Hf2FePdP2 (P-4m2)

Hf2FePdP2 was built from Hf2RuPdBi2 (I-42d) by replacing Bi by P, then rearranging the Ru and Pd atoms into a pattern of space group P-4m2, then replacing Ru by Fe.

r2SCAN: meta-GGA DFT (VASP), gave the structure
HSE06: hybrid DFT (VASP), relaxed for itself
PBEsol: plane-wave DFT (VASP), relaxed for itself

Computing times, on virtual CPUs of a shared Intel Xeon server
Method | k-points | One run
r2SCAN (VASP) | 9×9×6 | not given
PBEsol (VASP) | 9×9×6 | not given
MS1 (VASP) | 9×9×6 | not given
TPSS (VASP) | 9×9×6 | not given
B1WC (VASP) | 4×4×3 | not given
HSE06 (VASP) | 4×4×3 | not given
RPA@r2SCAN (VASP) | n/a | not given
PBEsol+DMFT (w2dynamics) | 10×10×8 | 5.9 min on 8 CPUs
One run is the wall time to compute the 6-atom cell from scratch, at fixed geometry with those k-points, plus any analysis of its bands, orbitals and charges, which differs between methods. Semilocal runs correct the energies, forces and stresses of B1WC (VASP) and HSE06 (VASP) for a coarse k-mesh, and a single run's time leaves them out. The RPA's time for a cell covers about twenty starts of its program, on the primitive cell and several k-meshes, which count as one run. DMFT's k-points and times are for primitive cells, which can have fewer atoms, and one run covers its bands and all the iterations of its loop.

The properties listed below are for a state with no moment on Fe. The formation energy's elemental references include orthorhombic P. The HSE06 k-mesh is coarse, which can put its gap about 0.05 eV off.

Band gap (eV): r2SCAN gives 0.85, HSE06 gives 1.17, PBEsol gives 0.66
Formation energy (eV/atom): r2SCAN gives −0.795, HSE06 gives −0.718, PBEsol gives −0.865
Volume per atom (Å³): r2SCAN gives 16.39, HSE06 gives 16.17, PBEsol gives 16.13
Bulk modulus (GPa): r2SCAN gives 166, PBEsol gives 173
Harmonic-mean electron mass (m_e): r2SCAN gives 0.372, HSE06 gives 0.338, PBEsol gives 0.336
Harmonic-mean hole mass (m_e): r2SCAN gives 0.82, HSE06 gives 0.71, PBEsol gives 0.85

In r2SCAN the gap is indirect; the valence edge is mainly Fe d. Dynamical mean-field theory (PBEsol+DMFT in w2dynamics; U = 6.6 eV and J = 0.82 eV on Fe d; a static U of 2 eV on P p) describes the paramagnet at 600 K. Such results depend on U and J, and a gap is typically 0.6 eV off. The paramagnet is an insulator, whose states are 57% Fe d just below the gap and 25% just above. It has a gap of about 0.6 eV and no large unscreened d moment.

At 0 K, PBEsol finds no imaginary vibration at the zone centre. The RPA's numerical error is about 5 meV per atom in a crystal with a clear gap and 15 in one without, or at times three times that, so it doesn't resolve smaller differences. Its formation energies count from magnetic elements whose own energies can be 0.1 to 0.2 eV per atom off. In RPA@r2SCAN (VASP), at the r2SCAN geometry, this crystal's formation energy from the elements is −0.758 eV/atom.

{"space_group": "P-4m2 (No. 115)", "abc_angstrom": [4.026, 4.026, 6.069], "angles": [90, 90, 90], "sites": [["Fe", "1c", 0.5, 0.5, 0.5], ["Pd", "1a", 0, 0, 0], ["Hf", "2g", 0.5, 0, 0.267], ["P", "2g", 0, 0.5, 0.2805]]}